Relaxed structures: Y6WO12

In Y6WO12, a fraction x of the Y atoms was replaced by Lu. Every composition used one cell of 19 atoms with 6 of these sites, and the atoms and the lattice relaxed.

Y6WO12 (R-3), relaxed in BEEF-vdW (VASP):
{"group": "R-3", "cell": {"a": 9.856, "c": 9.41}, "sites": [["O", "18f", 0.0308, 0.808, 0.3997], ["O", "18f", 0.0353, 0.8536, 0.8872], ["W", "3a", 0, 0, 0], ["Y", "18f", 0.0409, 0.7873, 0.6438]]}

Y6WO12 (R-3), relaxed in r2SCAN+D3(BJ) (our DFT code):
{"group": "R-3", "cell": {"a": 9.735, "c": 9.298}, "sites": [["O", "18f", 0.032, 0.8087, 0.4001], ["O", "18f", 0.0382, 0.8552, 0.8877], ["W", "3a", 0, 0, 0], ["Y", "18f", 0.0422, 0.7873, 0.6439]]}

Y4Lu2WO12 (P-1), relaxed in PBEsol (our DFT code) (doubtful: the result may have an error that comes from the set-up or the analysis):
{"group": "P-1", "cell": {"a": 6.326, "b": 6.365, "c": 6.414, "alpha": 98.95, "beta": 98.3, "gamma": 98.85}, "sites": [["Lu", "2i", 0.1484, 0.6087, 0.3244], ["O", "2i", 0.0223, 0.7023, 0.9096], ["O", "2i", 0.0754, 0.9544, 0.2932], ["O", "2i", 0.1751, 0.4314, 0.5894], ["O", "2i", 0.2993, 0.0705, 0.965], ["O", "2i", 0.4092, 0.8208, 0.5686], ["O", "2i", 0.4295, 0.5913, 0.1773], ["W", "1a", 0, 0, 0], ["Y", "2i", 0.3116, 0.1415, 0.612], ["Y", "2i", 0.3852, 0.6861, 0.8587]]}

Y3Lu3WO12 (R3), relaxed in PBEsol (our DFT code):
{"group": "R3", "cell": {"a": 9.63, "c": 9.184}, "sites": [["Lu", "9b", 0.0401, 0.7866, 0.642], ["O", "9b", 0.0318, 0.8062, 0.4012], ["O", "9b", 0.0354, 0.8512, 0.8852], ["O", "9b", 0.1459, 0.4481, 0.2692], ["O", "9b", 0.1841, 0.0369, 0.113], ["W", "3a", 0, 0, 0.9974], ["Y", "9b", 0.1193, 0.4108, 0.0236]]}

Y3Lu3WO12 (R3), relaxed in BEEF-vdW (VASP):
{"group": "R3", "cell": {"a": 9.8, "c": 9.328}, "sites": [["Lu", "9b", 0.0383, 0.787, 0.6424], ["O", "9b", 0.0303, 0.8057, 0.4005], ["O", "9b", 0.0331, 0.851, 0.8855], ["O", "9b", 0.1443, 0.4478, 0.2693], ["O", "9b", 0.1815, 0.0335, 0.1133], ["W", "3a", 0, 0, 0.998], ["Y", "9b", 0.1199, 0.4124, 0.0229]]}

Y3Lu3WO12 (R3), relaxed in r2SCAN+D3(BJ) (our DFT code):
{"group": "R3", "cell": {"a": 9.653, "c": 9.197}, "sites": [["Lu", "9b", 0.0403, 0.7871, 0.6426], ["O", "9b", 0.0315, 0.8056, 0.4013], ["O", "9b", 0.0358, 0.8521, 0.8854], ["O", "9b", 0.146, 0.4484, 0.2696], ["O", "9b", 0.1837, 0.0377, 0.1124], ["W", "3a", 0, 0, 0.997], ["Y", "9b", 0.1197, 0.4112, 0.023]]}

Lu6WO12 (R-3), relaxed in r2SCAN (our DFT code):
{"group": "R-3", "cell": {"a": 9.6, "c": 9.119}, "sites": [["Lu", "18f", 0.0395, 0.7859, 0.6422], ["O", "18f", 0.0301, 0.8092, 0.3981], ["O", "18f", 0.0338, 0.8502, 0.8852], ["W", "3a", 0, 0, 0]]}

Lu6WO12 (R-3), relaxed in PBEsol (our DFT code):
{"group": "R-3", "cell": {"a": 9.56, "c": 9.088}, "sites": [["Lu", "18f", 0.0397, 0.7855, 0.6417], ["O", "18f", 0.0305, 0.8097, 0.3982], ["O", "18f", 0.0341, 0.8497, 0.8847], ["W", "3a", 0, 0, 0]]}

Lu6WO12 (R-3), relaxed in BEEF-vdW (VASP):
{"group": "R-3", "cell": {"a": 9.742, "c": 9.245}, "sites": [["Lu", "18f", 0.0382, 0.786, 0.6424], ["O", "18f", 0.0293, 0.8086, 0.398], ["O", "18f", 0.0311, 0.8492, 0.885], ["W", "3a", 0, 0, 0]]}

Lu6WO12 (R-3), relaxed in r2SCAN+D3(BJ) (our DFT code):
{"group": "R-3", "cell": {"a": 9.573, "c": 9.094}, "sites": [["Lu", "18f", 0.0398, 0.7859, 0.6422], ["O", "18f", 0.0303, 0.8095, 0.3981], ["O", "18f", 0.0347, 0.8505, 0.8851], ["W", "3a", 0, 0, 0]]}
